Relaxed structures: PdBi2MnO6

In PdBi2MnO6, one Mn atom in 4 was replaced by Cr or Fe. All runs used one cell of 40 atoms, in which the atoms and the lattice relaxed.

PdBi2MnO6 (R3), spin-polarized, not the ground state, relaxed in r2SCAN:
{"group": "R3", "cell": {"a": 5.645, "c": 13.766}, "sites": [["Bi", "3a", 0, 0, 0.4969], ["Bi", "3a", 0, 0, 0.994], ["Mn", "3a", 0, 0, 0.2129], ["O", "9b", 0.0046, 0.5811, 0.9498], ["O", "9b", 0.1031, 0.3781, 0.7901], ["Pd", "3a", 0, 0, 0.7192]]}

PdBi2MnO6 (R3), spin-polarized, not the ground state, relaxed in PBEsol (doubtful):
{"group": "R3", "cell": {"a": 5.637, "c": 13.388}, "sites": [["Bi", "3a", 0, 0, 0.4932], ["Bi", "3a", 0, 0, 0.9891], ["Mn", "3a", 0, 0, 0.2165], ["O", "9b", 0.0082, 0.5883, 0.95], ["O", "9b", 0.0988, 0.3857, 0.7898], ["Pd", "3a", 0, 0, 0.7248]]}

PdBi2MnO6 (R3), spin-polarized, not the ground state, relaxed in r2SCAN+rVV10:
{"group": "R3", "cell": {"a": 5.635, "c": 13.583}, "sites": [["Bi", "3a", 0, 0, 0.4945], ["Bi", "3a", 0, 0, 0.9913], ["Mn", "3a", 0, 0, 0.2134], ["O", "9b", 0.0056, 0.5824, 0.9511], ["O", "9b", 0.1021, 0.3785, 0.7902], ["Pd", "3a", 0, 0, 0.7199]]}

PdBi2MnO6 (R3), spin-polarized, not the ground state, relaxed in HSE06:
{"group": "R3", "cell": {"a": 5.62, "c": 13.9}, "sites": [["Bi", "3a", 0, 0, 0.5001], ["Bi", "3a", 0, 0, 0.9976], ["Mn", "3a", 0, 0, 0.2119], ["O", "9b", 0.0045, 0.5792, 0.948], ["O", "9b", 0.1052, 0.3786, 0.7903], ["Pd", "3a", 0, 0, 0.7186]]}

PdBi2MnO6 (R3), spin-polarized, not the ground state, relaxed in LC-ωPBE:
{"group": "R3", "cell": {"a": 5.609, "c": 13.758}, "sites": [["Bi", "3a", 0, 0, 0.5007], ["Bi", "3a", 0, 0, 0.998], ["Mn", "3a", 0, 0, 0.2119], ["O", "9b", 0.0059, 0.5746, 0.9475], ["O", "9b", 0.1094, 0.3824, 0.7899], ["Pd", "3a", 0, 0, 0.7203]]}

Cr substituting for Mn in PdBi2MnO6 (R3), 1 in 4, spin-polarized, not the ground state, relaxed in r2SCAN (doubtful: the run may have ended in a false, metastable or unconverged electronic or spin state):
{"group": "R3", "cell": {"a": 11.268, "c": 13.76}, "sites": [["Bi", "3a", 0, 0, 0.4994], ["Bi", "3a", 0, 0, 0.9921], ["Bi", "9b", 0.1615, 0.3352, 0.828], ["Bi", "9b", 0.1668, 0.3364, 0.3285], ["Cr", "3a", 0, 0, 0.2106], ["Mn", "9b", 0.0015, 0.5041, 0.2162], ["O", "9b", 0.0079, 0.7114, 0.9489], ["O", "9b", 0.0129, 0.8738, 0.1168], ["O", "9b", 0.0168, 0.2915, 0.459], ["O", "9b", 0.0169, 0.7987, 0.4527], ["O", "9b", 0.0566, 0.1669, 0.6191], ["O", "9b", 0.1181, 0.4483, 0.6242], ["O", "9b", 0.1662, 0.0308, 0.2757], ["O", "9b", 0.1885, 0.1303, 0.7959], ["Pd", "3a", 0, 0, 0.7233], ["Pd", "9b", 0.167, 0.8328, 0.0506]]}

Cr substituting for Mn in PdBi2MnO6 (R3), 1 in 4, spin-polarized, not the ground state, relaxed in PBEsol:
{"group": "R3", "cell": {"a": 11.236, "c": 13.485}, "sites": [["Bi", "3a", 0, 0, 0.4934], ["Bi", "3a", 0, 0, 0.989], ["Bi", "9b", 0.0004, 0.4958, 0.4922], ["Bi", "9b", 0.1684, 0.337, 0.3244], ["Cr", "3a", 0, 0, 0.2144], ["Mn", "9b", 0.0006, 0.5024, 0.2167], ["O", "9b", 0.0027, 0.708, 0.9503], ["O", "9b", 0.0141, 0.8765, 0.1189], ["O", "9b", 0.0201, 0.8021, 0.4549], ["O", "9b", 0.0208, 0.2985, 0.4593], ["O", "9b", 0.0502, 0.166, 0.6197], ["O", "9b", 0.1211, 0.4499, 0.6234], ["O", "9b", 0.1611, 0.0317, 0.2772], ["O", "9b", 0.1871, 0.1338, 0.7938], ["Pd", "3a", 0, 0, 0.7219], ["Pd", "9b", 0.1669, 0.8329, 0.0536]]}

Cr substituting for Mn in PdBi2MnO6 (R3), 1 in 4, spin-polarized, not the ground state, relaxed in r2SCAN+rVV10 (doubtful: the run may have ended in a false, metastable or unconverged electronic or spin state):
{"group": "R3", "cell": {"a": 11.246, "c": 13.595}, "sites": [["Bi", "3a", 0, 0, 0.497], ["Bi", "3a", 0, 0, 0.9898], ["Bi", "9b", 0.1615, 0.335, 0.8258], ["Bi", "9b", 0.1671, 0.3367, 0.3261], ["Cr", "3a", 0, 0, 0.2113], ["Mn", "9b", 0.0015, 0.5042, 0.2165], ["O", "9b", 0.0075, 0.711, 0.9496], ["O", "9b", 0.0129, 0.8738, 0.1169], ["O", "9b", 0.0169, 0.7993, 0.4532], ["O", "9b", 0.0172, 0.2922, 0.4594], ["O", "9b", 0.0557, 0.1669, 0.6201], ["O", "9b", 0.1189, 0.4486, 0.6252], ["O", "9b", 0.1663, 0.0308, 0.2766], ["O", "9b", 0.1885, 0.1311, 0.7958], ["Pd", "3a", 0, 0, 0.7237], ["Pd", "9b", 0.1671, 0.3341, 0.0514]]}

Fe substituting for Mn in PdBi2MnO6 (R3), 1 in 4, spin-polarized, not the ground state, relaxed in r2SCAN:
{"group": "R3", "cell": {"a": 11.3, "c": 13.782}, "sites": [["Bi", "3a", 0, 0, 0.4979], ["Bi", "3a", 0, 0, 0.9976], ["Bi", "9b", 0.1656, 0.8315, 0.8294], ["Bi", "9b", 0.1659, 0.3341, 0.3275], ["Fe", "3a", 0, 0, 0.221], ["Mn", "9b", 0.1667, 0.3338, 0.5465], ["O", "9b", 0.0211, 0.8042, 0.4564], ["O", "9b", 0.0216, 0.305, 0.4554], ["O", "9b", 0.0312, 0.8822, 0.1222], ["O", "9b", 0.0435, 0.1699, 0.6145], ["O", "9b", 0.0458, 0.6694, 0.6164], ["O", "9b", 0.1242, 0.4551, 0.6161], ["O", "9b", 0.1725, 0.0478, 0.2857], ["O", "9b", 0.1929, 0.7192, 0.456], ["Pd", "3a", 0, 0, 0.7225], ["Pd", "9b", 0.0013, 0.501, 0.7181]]}

Fe substituting for Mn in PdBi2MnO6 (R3), 1 in 4, spin-polarized, not the ground state, relaxed in PBEsol (doubtful):
{"group": "R3", "cell": {"a": 11.256, "c": 13.4}, "sites": [["Bi", "3a", 0, 0, 0.4934], ["Bi", "3a", 0, 0, 0.9921], ["Bi", "9b", 0.0011, 0.5005, 0.9888], ["Bi", "9b", 0.1654, 0.8306, 0.8258], ["Fe", "3a", 0, 0, 0.2196], ["Mn", "9b", 0.1655, 0.3336, 0.5492], ["O", "9b", 0.023, 0.3815, 0.1224], ["O", "9b", 0.0263, 0.8104, 0.4568], ["O", "9b", 0.0297, 0.8861, 0.1253], ["O", "9b", 0.0419, 0.1709, 0.6166], ["O", "9b", 0.0444, 0.6711, 0.6169], ["O", "9b", 0.127, 0.4578, 0.6154], ["O", "9b", 0.1653, 0.0458, 0.2848], ["O", "9b", 0.1896, 0.7164, 0.4553], ["Pd", "3a", 0, 0, 0.7239], ["Pd", "9b", 0.167, 0.3341, 0.057]]}

Fe substituting for Mn in PdBi2MnO6 (R3), 1 in 4, spin-polarized, not the ground state, relaxed in r2SCAN+rVV10:
{"group": "R3", "cell": {"a": 11.281, "c": 13.607}, "sites": [["Bi", "3a", 0, 0, 0.4959], ["Bi", "3a", 0, 0, 0.9948], ["Bi", "9b", 0.1659, 0.8315, 0.8269], ["Bi", "9b", 0.1662, 0.3342, 0.3251], ["Fe", "3a", 0, 0, 0.2213], ["Mn", "9b", 0.1667, 0.3338, 0.547], ["O", "9b", 0.021, 0.8045, 0.4567], ["O", "9b", 0.0216, 0.3054, 0.4557], ["O", "9b", 0.0304, 0.8819, 0.1223], ["O", "9b", 0.0434, 0.17, 0.6157], ["O", "9b", 0.0454, 0.6695, 0.6176], ["O", "9b", 0.1247, 0.4552, 0.6174], ["O", "9b", 0.1723, 0.0471, 0.2864], ["O", "9b", 0.1923, 0.7189, 0.4561], ["Pd", "3a", 0, 0, 0.7233], ["Pd", "9b", 0.0013, 0.501, 0.7187]]}
